Relaxed structures: BaHfN2

In BaHfN2, every Hf atom was replaced by Ti or Zr. Each began in the structure of BaHfN2, and the atoms and the lattice relaxed within its symmetry.

BaHfN2 (P4/nmm), relaxed in r2SCAN (VASP):
{"group": "P4/nmm", "origin": 2, "cell": {"a": 4.122, "c": 8.397}, "sites": [["Ba", "2c", 0.25, 0.25, 0.6513], ["Hf", "2c", 0.25, 0.25, 0.0853], ["N", "2a", 0.25, 0.75, 0], ["N", "2c", 0.25, 0.25, 0.3206]]}

BaHfN2 (P4/nmm), relaxed in optPBE-vdW (VASP):
{"group": "P4/nmm", "origin": 2, "cell": {"a": 4.152, "c": 8.433}, "sites": [["Ba", "2c", 0.25, 0.25, 0.6515], ["Hf", "2c", 0.25, 0.25, 0.0857], ["N", "2a", 0.25, 0.75, 0], ["N", "2c", 0.25, 0.25, 0.3222]]}

BaHfN2 (P4/nmm), relaxed in LDA (GPAW):
{"group": "P4/nmm", "origin": 2, "cell": {"a": 4.081, "c": 8.254}, "sites": [["Ba", "2c", 0.25, 0.25, 0.6523], ["Hf", "2c", 0.25, 0.25, 0.085], ["N", "2a", 0.25, 0.75, 0], ["N", "2c", 0.25, 0.25, 0.3232]]}

BaTiN2 (P4/nmm), relaxed in optPBE-vdW (VASP):
{"group": "P4/nmm", "origin": 2, "cell": {"a": 4.01, "c": 8.066}, "sites": [["Ba", "2c", 0.25, 0.25, 0.6692], ["N", "2a", 0.25, 0.75, 0], ["N", "2c", 0.25, 0.25, 0.3068], ["Ti", "2c", 0.25, 0.25, 0.0796]]}

BaTiN2 (P4/nmm), relaxed in LDA (GPAW):
{"group": "P4/nmm", "origin": 2, "cell": {"a": 3.939, "c": 7.875}, "sites": [["Ba", "2c", 0.25, 0.25, 0.6688], ["N", "2a", 0.25, 0.75, 0], ["N", "2c", 0.25, 0.25, 0.307], ["Ti", "2c", 0.25, 0.25, 0.0782]]}

BaZrN2 (P4/nmm), relaxed in optPBE-vdW (VASP):
{"group": "P4/nmm", "origin": 2, "cell": {"a": 4.192, "c": 8.432}, "sites": [["Ba", "2c", 0.25, 0.25, 0.6524], ["N", "2a", 0.25, 0.75, 0], ["N", "2c", 0.25, 0.25, 0.3256], ["Zr", "2c", 0.25, 0.25, 0.0877]]}

BaZrN2 (P4/nmm), relaxed in LDA (GPAW):
{"group": "P4/nmm", "origin": 2, "cell": {"a": 4.105, "c": 8.25}, "sites": [["Ba", "2c", 0.25, 0.25, 0.6534], ["N", "2a", 0.25, 0.75, 0], ["N", "2c", 0.25, 0.25, 0.3248], ["Zr", "2c", 0.25, 0.25, 0.0867]]}

BaTiN2 (P4/nmm), held on the lattice of BaHfN2, relaxed in optPBE-vdW (VASP):
{"group": "P4/nmm", "origin": 2, "cell": {"a": 4.152, "c": 8.433}, "sites": [["Ba", "2c", 0.25, 0.25, 0.6805], ["N", "2a", 0.25, 0.75, 0], ["N", "2c", 0.25, 0.25, 0.2948], ["Ti", "2c", 0.25, 0.25, 0.0774]]}

BaTiN2 (P4/nmm), held on the lattice of BaHfN2, relaxed in LDA (GPAW):
{"group": "P4/nmm", "origin": 2, "cell": {"a": 4.081, "c": 8.255}, "sites": [["Ba", "2c", 0.25, 0.25, 0.6801], ["N", "2a", 0.25, 0.75, 0], ["N", "2c", 0.25, 0.25, 0.2944], ["Ti", "2c", 0.25, 0.25, 0.0758]]}
